Monoclinic PdNiSi2 from first principles

This crystal was modelled from RuNiSi2 (Cm) by replacing Ru by Pd.

Method
r2SCAN: meta-GGA DFT (our DFT code), gave the structure
PBEsol: plane-wave DFT (our DFT code), relaxed for itself

Computing times, on virtual CPUs of a shared AMD EPYC server
Method | k-points | One run
r2SCAN (our DFT code) | 15×15×10 | 2.7 min on 1 CPU
PBEsol (our DFT code) | 15×15×10 | 1.8 min on 1 CPU
MVS (VASP) | 15×15×10 | not given
r2SCAN (our DFT code, second run) | 15×15×10 | 80 s on 1 CPU
HSE06 (our DFT code) | 12×12×8 | 63 s on 6 CPUs
RPA@r2SCAN (VASP) | n/a | not given
One run is the wall time to compute the 4-atom cell from scratch, at fixed geometry with those k-points, plus any analysis of its bands, orbitals and charges, which differs between methods. The RPA's time for a cell covers about twenty starts of its program, on the primitive cell and several k-meshes, which count as one run.

The properties listed below are for a state with no moment on Ni. The plasma energy is the unscreened one, from the bands' slopes on the Fermi surface, which was sampled on a fine grid of its own, and not on the k-mesh. It is not the plasmon's energy, which is shifted by transitions between bands. Among metals that have been measured, Drude fits to optical data mostly come within 10% of such values for simple and noble metals. They are up to about 40% lower for transition metals and their compounds, and lower still for strongly correlated ones. The mean over directions is a root mean square. The product ρλ of resistivity and mean free path follows from the Fermi surface alone, which was sampled on a fine grid of its own, and not on the k-mesh. It assumes one mean free path λ for all electrons, and gives neither ρ nor λ by itself. The smaller it is, the less resistivity a thin film's or wire's surfaces add. As a guide to real films it is rough: among metals that have been measured, fits to resistivity against thickness match it for some, and are larger for most, at times tenfold. The mean over directions is a harmonic one.

Structure
The crystal is monoclinic (Cm). Its primitive cell in extended XYZ format, in Å:
4
Lattice="4.0134 -1.6327 -0.0194 4.0134 1.6327 -0.0194 -1.0549 0 3.956" pbc="T T T"
Si 3.483 0 2.191
Si 1.232 0 3.525
Ni 6.96 0 3.859
Pd 5.772 0 1.42

Stability
At 0 K, PBEsol finds an imaginary vibration in a supercell of 300 atoms, which may only come from too few k-points. The RPA's numerical error is about 5 meV per atom in a crystal with a clear gap and 15 in one without, or at times three times that, so it doesn't resolve smaller differences. Its formation energies count from magnetic elements whose own energies can be 0.1 to 0.2 eV per atom off. In RPA@r2SCAN (VASP), at the r2SCAN geometry, this crystal's formation energy from the elements is −0.222 eV/atom.

Properties
Property | r2SCAN | PBEsol
Formation energy (eV/atom) | −0.256 | −0.408
Volume per atom (Å³) | 12.94 | 12.78
Drude plasma energy (mean over directions), in eV | 5.94 | 5.91
Resistivity times mean free path, ρλ (mean over directions), in 10⁻¹⁶ Ω m² | 9.5 | 9.4

It has no band gap in r2SCAN, and the states at the Fermi level are mainly Si p and Ni d. It has none in HSE06 either.